Relaxed structures: Be3ZnS2Te2

Films of Be3ZnS2Te2 with (11-20) faces were cut to different thicknesses. Each has the bulk's composition, and bare surfaces. Indices refer to the conventional cell of the ordered crystal (R3m). The in-plane lattice was held at the bulk's, and all atoms relaxed.

The (11-20) surface of Be3ZnS2Te2 (R3m), 3.8 Å film, relaxed in PBE:
16
Lattice="12.6992 0 0 -1.1626 6.5531 0 0 0 14.9212" pbc="T T F"
Te 6.457 4.534 6.221
Te 2.868 6.371 6.183
S 0.777 1.569 6.378
S 9.86 3.033 6.822
Be 2.66 1.564 7.118
Be 5.076 6.276 7.106
Be 8.652 4.637 7.193
Zn 12.098 3.143 7.283
Zn 11.517 6.419 7.638
Be 9.234 1.36 7.728
Be 5.658 3 7.815
Be 2.079 4.84 7.804
S 9.279 6.31 8.1
S 0.196 4.845 8.543
Te 7.039 1.257 8.7
Te 3.449 3.095 8.738

The (11-20) surface of Be3ZnS2Te2 (R3m), 5.8 Å film, relaxed in PBE:
24
Lattice="12.6992 0 0 -1.1626 6.5531 0 0 0 16.8425" pbc="T T F"
Te 6.494 4.52 6.248
Te 2.78 6.129 6.218
S 0.631 1.273 6.402
S 9.799 2.995 6.661
Be 2.591 1.428 6.836
Be 5.075 6.325 6.816
Zn 12.069 3.095 6.909
Be 8.746 4.722 7.069
Zn 0.079 0.141 8.421
Te 7.013 1.342 8.421
Be 9.414 1.871 8.421
Te 3.449 3.004 8.421
Be 5.869 3.477 8.421
S 0.149 4.682 8.421
Be 2.203 5.093 8.421
S 9.263 6.242 8.421
Be 8.746 4.722 9.773
Zn 12.069 3.095 9.934
Be 2.591 1.428 10.006
Be 5.075 6.325 10.027
S 9.799 2.995 10.182
S 0.631 1.273 10.441
Te 6.494 4.52 10.595
Te 2.78 6.129 10.625

The (11-20) surface of Be3ZnS2Te2 (R3m), 7.7 Å film, relaxed in PBE:
32
Lattice="12.6992 0 0 -1.1626 6.5531 0 0 0 18.7637" pbc="T T F"
Te 6.523 4.521 6.187
Te 2.777 6.112 6.157
S 0.607 1.269 6.355
Be 2.566 1.382 6.828
S 9.791 2.978 6.797
Be 5.067 6.271 6.838
Zn 12.059 3.047 7.036
Be 8.707 4.689 7.198
Be 5.815 3.398 8.246
Zn 0.066 0.101 8.304
Be 2.176 5.037 8.299
Te 6.995 1.292 8.441
Te 3.416 2.955 8.389
Be 9.415 1.774 8.461
S 0.124 4.65 8.487
S 9.257 6.224 8.482
S 0.705 1.373 10.277
S 9.838 2.948 10.282
Te 6.414 4.569 10.323
Be 8.834 5.051 10.303
Te 2.835 6.232 10.375
Be 6.396 0.122 10.518
Be 2.758 1.76 10.465
Zn -0.515 3.378 10.46
Be 9.288 1.413 11.566
Zn 11.478 6.324 11.728
Be 5.649 2.995 11.926
Be 1.985 4.658 11.935
S 9.209 6.254 11.966
S 0.026 4.546 12.408
Te 7.104 1.245 12.577
Te 3.358 2.835 12.607

The (11-20) surface of Be3ZnS2Te2 (R3m), 9.6 Å film, relaxed in PBE:
40
Lattice="12.6992 0 0 -1.1626 6.5531 0 0 0 20.685" pbc="T T F"
Te 2.77 6.083 6.13
Te 6.545 4.514 6.207
S 0.579 1.211 6.388
Be 2.55 1.344 6.798
Be 5.064 6.26 6.792
S 9.774 2.968 6.859
Zn 12.043 3.007 7.016
Be 8.705 4.688 7.268
Te 3.411 2.937 8.328
Be 5.82 3.379 8.264
Be 2.168 5.01 8.283
Zn 0.054 0.089 8.384
Te 6.998 1.284 8.373
S 0.118 4.634 8.433
Be 9.406 1.775 8.542
S 9.251 6.218 8.578
Be 6.342 0.064 10.342
S 0.66 1.329 10.342
Be 2.724 1.717 10.342
S 9.83 2.919 10.342
Zn -0.51 3.383 10.342
Te 6.422 4.544 10.342
Be 8.858 5.027 10.342
Te 2.802 6.194 10.342
Be 9.406 1.775 12.143
S 9.251 6.218 12.107
Zn 0.054 0.089 12.301
Te 6.998 1.284 12.312
S 0.118 4.634 12.252
Te 3.411 2.937 12.357
Be 5.82 3.379 12.421
Be 2.168 5.01 12.402
Be 8.705 4.688 13.417
Zn 12.043 3.007 13.669
S 9.774 2.968 13.826
Be 2.55 1.344 13.887
Be 5.064 6.26 13.893
S 0.579 1.211 14.297
Te 6.545 4.514 14.478
Te 2.77 6.083 14.555
